Relaxed structures: AgGeTaO5

In AgGeTaO5, every Ag atom was replaced by Li, K or Au. Each began in the structure of AgGeTaO5, and the atoms and the lattice relaxed within its symmetry.

LiGeTaO5 (C2/c), unstable to distortion according to a learned potential, relaxed in r2SCAN:
{"group": "C2/c", "cell": {"a": 6.315, "b": 9.075, "c": 7.353, "beta": 114.12}, "sites": [["Ge", "4e", 0, 0.3014, 0.25], ["Li", "4e", 0, 0.2947, 0.75], ["O", "4e", 0, 0.0771, 0.75], ["O", "8f", 0.1429, 0.1895, 0.1392], ["O", "8f", 0.1914, 0.4161, 0.4328], ["Ta", "4a", 0, 0, 0]]}

LiGeTaO5 (C2/c), unstable to distortion according to a learned potential, relaxed in PBEsol:
{"group": "C2/c", "cell": {"a": 6.295, "b": 9.112, "c": 7.359, "beta": 114.28}, "sites": [["Ge", "4e", 0, 0.2987, 0.25], ["Li", "4e", 0, 0.2924, 0.75], ["O", "4e", 0, 0.0762, 0.75], ["O", "8f", 0.1468, 0.1881, 0.14], ["O", "8f", 0.1923, 0.414, 0.4345], ["Ta", "4a", 0, 0, 0]]}

KGeTaO5 (C2/c), relaxed in PBEsol:
{"group": "C2/c", "cell": {"a": 7.056, "b": 9.197, "c": 7.51, "beta": 115.62}, "sites": [["Ge", "4e", 0, 0.3121, 0.25], ["K", "4e", 0, 0.3288, 0.75], ["O", "4e", 0, 0.0545, 0.75], ["O", "8f", 0.0869, 0.2021, 0.1069], ["O", "8f", 0.204, 0.4299, 0.4019], ["Ta", "4a", 0, 0, 0]]}

AuGeTaO5 (C2/c), unstable to distortion according to a learned potential, relaxed in PBEsol:
{"group": "C2/c", "cell": {"a": 7.547, "b": 8.657, "c": 7.763, "beta": 118.31}, "sites": [["Au", "4e", 0, 0.4467, 0.75], ["Ge", "4e", 0, 0.0865, 0.75], ["O", "4e", 0, 0.3078, 0.25], ["O", "8f", 0.0842, 0.2214, 0.6349], ["O", "8f", 0.1905, 0.0365, 0.4083], ["Ta", "4d", 0.25, 0.25, 0.5]]}

AuGeTaO5 (C2/c), held on the lattice of AgGeTaO5, relaxed in r2SCAN:
{"group": "C2/c", "cell": {"a": 6.91, "b": 9.01, "c": 7.466, "beta": 115.14}, "sites": [["Au", "4e", 0, 0.331, 0.75], ["Ge", "4e", 0, 0.3152, 0.25], ["O", "4e", 0, 0.0663, 0.75], ["O", "8f", 0.0975, 0.2007, 0.1176], ["O", "8f", 0.2, 0.4324, 0.4101], ["Ta", "4a", 0, 0, 0]]}

AuGeTaO5 (C2/c), held on the lattice of AgGeTaO5, relaxed in PBEsol:
{"group": "C2/c", "cell": {"a": 6.875, "b": 8.999, "c": 7.472, "beta": 115.11}, "sites": [["Au", "4e", 0, 0.3305, 0.75], ["Ge", "4e", 0, 0.3121, 0.25], ["O", "4e", 0, 0.065, 0.75], ["O", "8f", 0.112, 0.1985, 0.1247], ["O", "8f", 0.2028, 0.4264, 0.4168], ["Ta", "4a", 0, 0, 0]]}
